Relaxed structures: Ga7P4As2Sb

One point defect at a time was put into Ga7P4As2Sb: P vacancy (site 2 of 4); Ga vacancy (site 2 of 7); Ga vacancy (site 7 of 7). The perfect cell has 42 atoms. Its lattice was held, and the atoms relaxed.

Ga7P4As2Sb (Cm), relaxed in r2SCAN:
{"group": "Cm", "cell": {"a": 6.865, "b": 3.968, "c": 22.833, "beta": 95.77}, "sites": [["As", "2a", 0.1052, 0, 0.3155], ["As", "2a", 0.2532, 0, 0.7597], ["Ga", "2a", 0.0016, 0, 0.0048], ["Ga", "2a", 0.0743, 0.5, 0.7228], ["Ga", "2a", 0.1412, 0, 0.4235], ["Ga", "2a", 0.214, 0.5, 0.1418], ["Ga", "2a", 0.2893, 0, 0.8678], ["Ga", "2a", 0.3533, 0.5, 0.5595], ["Ga", "2a", 0.4263, 0, 0.2786], ["P", "2a", 0.1792, 0.5, 0.0376], ["P", "2a", 0.3187, 0.5, 0.4562], ["P", "2a", 0.3915, 0, 0.1746], ["P", "2a", 0.4668, 0.5, 0.9005], ["Sb", "2a", 0.0356, 0.5, 0.6069]]}

Ga7P4As2Sb (Cm), relaxed in PBEsol:
{"group": "Cm", "cell": {"a": 6.854, "b": 3.956, "c": 22.778, "beta": 95.74}, "sites": [["As", "2a", 0.2465, 0.5, 0.2397], ["As", "2a", 0.395, 0.5, 0.6849], ["Ga", "2a", 0.074, 0.5, 0.722], ["Ga", "2a", 0.1472, 0, 0.4414], ["Ga", "2a", 0.2105, 0.5, 0.1312], ["Ga", "2a", 0.2861, 0, 0.8583], ["Ga", "2a", 0.359, 0.5, 0.5769], ["Ga", "2a", 0.4254, 0, 0.2764], ["Ga", "2a", 0.4983, 0.5, 0.9948], ["P", "2a", 0.0331, 0, 0.0991], ["P", "2a", 0.1086, 0.5, 0.8258], ["P", "2a", 0.1815, 0, 0.5444], ["P", "2a", 0.3208, 0, 0.9625], ["Sb", "2a", 0.4642, 0, 0.3925]]}

A neutral P vacancy (site 2 of 4) in Ga7P4As2Sb (Cm), 42-atom cell, relaxed in r2SCAN:
41
Lattice="-5.9483 3.4381 -0.0007 -0.0033 6.8704 0.0007 1.9789 -1.1482 -22.7165" pbc="T T T"
Ga -3.969 2.289 -22.574
Ga -0.005 2.289 -22.561
Ga -1.989 5.723 -22.561
P -0.002 -0.003 -21.81
P -1.989 3.433 -21.805
P -3.971 6.872 -21.805
Ga -0.003 -0.003 -19.432
Ga -1.989 3.433 -19.425
Ga -3.972 6.872 -19.425
P -1.984 1.143 -18.668
P -3.972 4.58 -18.668
P -0.006 4.581 -18.667
Ga -1.98 1.141 -16.293
Ga -3.979 4.576 -16.293
Ga -0.006 4.588 -16.292
As -3.964 2.288 -15.424
As -0.005 2.295 -15.424
As -1.994 5.723 -15.425
Ga -0.007 2.367 -12.943
Ga -2.058 5.687 -12.945
Ga -3.906 9.122 -12.94
Ga -0.007 6.869 -12.321
P -1.987 3.437 -12.231
P -3.972 6.87 -12.231
Ga -1.984 3.441 -9.888
Ga -3.973 6.866 -9.888
Sb -1.643 0.95 -8.981
Sb -4.301 4.381 -8.968
Sb 0.004 4.969 -8.969
Ga -1.966 1.136 -6.324
Ga -3.985 4.57 -6.31
Ga -0.002 4.601 -6.311
As -3.952 2.284 -5.452
As -0.003 2.303 -5.454
As -1.997 5.721 -5.454
Ga -3.957 2.286 -2.983
Ga -0.001 2.298 -2.984
Ga -1.992 5.721 -2.984
P 0.001 -0.001 -2.243
P -1.983 3.436 -2.221
P -3.967 6.871 -2.221

A neutral P vacancy (site 2 of 4) in Ga7P4As2Sb (Cm), 42-atom cell, relaxed in PBEsol:
41
Lattice="-5.935 3.4262 0.0005 0.0003 6.8529 -0.0005 1.9813 -1.1403 -22.6636" pbc="T T T"
Ga -3.952 2.285 -22.53
Ga 0.004 2.286 -22.517
Ga -1.975 5.711 -22.517
P 0.005 0 -21.76
P -1.976 3.427 -21.759
P -3.953 6.856 -21.759
Ga 0.002 0.002 -19.377
Ga -1.979 3.429 -19.377
Ga -3.956 6.857 -19.377
P -1.979 1.146 -18.614
P -3.956 4.573 -18.614
P 0 4.571 -18.615
Ga -1.982 1.147 -16.237
Ga -3.963 4.57 -16.237
Ga -0.001 4.578 -16.237
As -3.966 2.293 -15.351
As -0.004 2.284 -15.364
As -1.977 5.72 -15.363
Ga -3.935 2.275 -12.865
Ga -0.014 2.341 -12.887
Ga -2.031 5.699 -12.886
P -1.987 3.44 -12.202
P -3.971 6.858 -12.202
Ga -0.022 0.017 -12.014
Ga -1.968 3.435 -9.863
Ga -3.959 6.842 -9.863
Sb -4.297 4.353 -8.99
Sb 0.016 4.972 -8.988
Sb -1.599 7.777 -9.041
Ga -1.944 7.975 -6.37
Ga -3.965 4.55 -6.332
Ga 0.011 4.585 -6.331
As 0.006 2.289 -5.474
As -1.98 5.703 -5.474
As -3.927 9.12 -5.476
Ga -3.941 2.275 -3
Ga 0.003 2.29 -3
Ga -1.981 5.705 -3
P 0.007 -0.004 -2.257
P -1.974 3.425 -2.233
P -3.953 6.85 -2.233

A neutral Ga vacancy (site 2 of 7) in Ga7P4As2Sb (Cm), 42-atom cell, spin-polarized, relaxed in r2SCAN:
41
Lattice="-5.9483 3.4381 -0.0007 -0.0033 6.8704 0.0007 1.9789 -1.1482 -22.7165" pbc="T T T"
Ga -0.002 2.293 -22.673
Ga -1.979 5.719 -22.669
Ga -3.975 9.156 -22.674
P -1.98 3.435 -21.899
P -3.973 6.872 -21.9
P -0.003 6.863 -21.898
Ga -1.983 3.434 -19.543
Ga -3.97 6.871 -19.543
Ga -0.004 6.866 -19.542
P -1.983 1.143 -18.783
P -3.967 4.58 -18.783
P -0.003 4.578 -18.776
Ga -1.984 1.143 -16.431
Ga -3.967 4.58 -16.431
Ga -0.004 4.578 -16.425
As -3.966 2.291 -15.581
As -0.002 2.287 -15.58
As -1.986 5.725 -15.576
Ga -3.967 2.291 -13.138
Ga -0.003 2.288 -13.137
Ga -1.988 5.725 -13.131
P 0.001 0 -12.376
P -1.985 3.432 -12.375
P -3.973 6.873 -12.376
Ga 0 -0.001 -10.039
Ga -1.986 3.432 -10.038
Ga -3.975 6.873 -10.039
Sb -3.96 4.587 -8.849
Sb -0.013 4.585 -8.845
Sb -1.988 8.005 -8.848
Ga -3.881 4.635 -6.143
Ga -0.097 4.634 -6.137
Ga -1.99 7.912 -6.142
As -3.968 2.294 -5.46
As -0.005 2.291 -5.459
As -1.991 5.729 -5.087
Ga -3.966 2.3 -2.991
Ga -0.006 2.283 -2.99
P 0.05 0.027 -2.294
P -1.982 3.374 -2.293
P -4.036 6.913 -2.289

A neutral Ga vacancy (site 2 of 7) in Ga7P4As2Sb (Cm), 42-atom cell, spin-polarized, relaxed in PBEsol (doubtful):
41
Lattice="-5.935 3.4262 0.0005 0.0003 6.8529 -0.0005 1.9813 -1.1403 -22.6636" pbc="T T T"
P 0.003 0.006 -21.894
P -1.979 3.426 -21.894
P -3.951 6.852 -21.895
Ga 0.003 0.004 -19.537
Ga -1.978 3.426 -19.537
Ga -3.951 6.852 -19.537
P -3.953 4.57 -18.766
P 0.002 4.57 -18.772
P -1.975 7.995 -18.766
Ga -3.952 4.57 -16.411
Ga 0.002 4.57 -16.416
Ga -1.975 7.994 -16.412
As -3.954 2.285 -15.552
As 0.003 2.286 -15.553
As -1.974 5.711 -15.545
Ga -3.955 2.285 -13.103
Ga 0.003 2.286 -13.103
Ga -1.975 5.711 -13.09
P 0.007 0.004 -12.333
P -1.976 3.422 -12.333
P -3.959 6.856 -12.333
Ga 0.008 0.004 -9.99
Ga -1.976 3.42 -9.99
Ga -3.96 6.857 -9.99
Sb -3.938 4.578 -8.775
Sb -0.014 4.578 -8.776
Sb -1.975 7.977 -8.775
Ga -3.835 4.64 -6.066
Ga -0.122 4.64 -6.066
Ga -1.978 7.856 -6.067
As -3.957 2.285 -5.411
As 0 2.286 -5.411
As -1.978 5.712 -4.846
Ga -0.001 2.286 -2.932
Ga -3.958 9.138 -2.932
P -1.98 3.508 -2.366
P -3.887 6.813 -2.367
P -0.071 6.814 -2.368
Ga -1.979 3.444 -0.018
Ga -3.941 6.843 -0.017
Ga -0.016 6.844 -0.019

A neutral Ga vacancy (site 7 of 7) in Ga7P4As2Sb (Cm), 42-atom cell, spin-polarized, relaxed in r2SCAN:
41
Lattice="-5.9483 3.4381 -0.0007 -0.0033 6.8704 0.0007 1.9789 -1.1482 -22.7165" pbc="T T T"
Ga -0.006 2.243 -22.511
Ga -1.951 5.747 -22.512
Ga 1.935 5.745 -22.509
P -1.988 3.435 -21.858
P -3.972 6.87 -21.858
P -0.009 6.869 -21.706
Ga -1.988 3.438 -19.488
Ga -3.973 6.866 -19.488
P -2.012 1.16 -18.815
P -3.954 4.589 -18.818
P -0.004 4.556 -18.816
Ga -1.977 1.14 -16.495
Ga -3.974 4.577 -16.499
Ga -0.003 4.586 -16.497
As -3.969 2.293 -15.61
As -0.001 2.286 -15.609
As -1.982 5.726 -15.609
Ga -3.967 2.291 -13.17
Ga -0.001 2.288 -13.169
Ga -1.985 5.725 -13.169
P 0 -0.001 -12.393
P -1.984 3.435 -12.396
P -3.967 6.872 -12.396
Ga -1.987 3.433 -10.063
Ga -3.97 6.871 -10.063
Ga -0.007 6.869 -10.061
Sb -1.983 1.145 -8.904
Sb -3.967 4.581 -8.911
Sb -0.002 4.579 -8.91
Ga -1.985 1.146 -6.239
Ga -3.968 4.582 -6.246
Ga -0.004 4.579 -6.246
As -3.969 2.294 -5.415
As 0 2.291 -5.414
As -1.986 5.723 -5.414
Ga -3.969 2.293 -2.925
Ga -0.001 2.291 -2.924
Ga -1.986 5.724 -2.924
P -0.008 0.004 -2.204
P -1.985 3.427 -2.205
P -3.961 6.876 -2.206

A neutral Ga vacancy (site 7 of 7) in Ga7P4As2Sb (Cm), 42-atom cell, spin-polarized, relaxed in PBEsol (doubtful):
41
Lattice="-5.935 3.4262 0.0005 0.0003 6.8529 -0.0005 1.9813 -1.1403 -22.6636" pbc="T T T"
Ga 1.93 -1.111 -22.432
Ga 0.006 2.223 -22.43
Ga -1.919 5.741 -22.43
P -1.973 3.426 -21.792
P -3.951 6.853 -21.792
P 0.007 -0.001 -21.554
Ga -1.977 3.426 -19.418
Ga -3.953 6.856 -19.418
P -1.895 1.097 -18.82
P -4.034 4.526 -18.825
P 0.001 4.661 -18.825
Ga -1.968 1.139 -16.499
Ga -3.967 4.565 -16.503
Ga 0.001 4.583 -16.504
As -3.958 2.288 -15.596
As 0.001 2.285 -15.597
As -1.976 5.713 -15.597
Ga -3.954 2.285 -13.153
Ga 0 2.29 -13.154
Ga -1.981 5.711 -13.154
P -0.001 0.003 -12.386
P -1.978 3.428 -12.379
P -3.956 6.856 -12.379
Ga -0.001 0.003 -10.053
Ga -1.977 3.425 -10.046
Ga -3.953 6.855 -10.046
Sb -1.975 1.142 -8.877
Sb -3.957 4.568 -8.887
Sb 0.002 4.571 -8.887
Ga -1.978 1.143 -6.216
Ga -3.956 4.569 -6.227
Ga 0.001 4.57 -6.228
As -3.959 2.286 -5.385
As 0.004 2.287 -5.386
As -1.978 5.707 -5.386
Ga -3.957 2.284 -2.895
Ga 0.004 2.285 -2.896
Ga -1.977 5.706 -2.896
P -0.009 0.005 -2.177
P -1.976 3.414 -2.174
P -3.944 6.857 -2.174
